Relaxed structures: PbTiO3

In PbTiO3, every Ti atom was replaced by Zr, Sn or Hf. Each began in the structure of PbTiO3, and the atoms and the lattice relaxed within its symmetry.

PbHfO3 (Amm2), held on the lattice of PbTiO3, relaxed in PBE (VASP):
{"group": "Amm2", "cell": {"a": 3.913, "b": 5.694, "c": 5.852}, "sites": [["Hf", "2b", 0.5, 0, 0.5124], ["O", "2a", 0, 0, 0.4562], ["O", "4e", 0.5, 0.2373, 0.2337], ["Pb", "2a", 0, 0, 0.044]]}
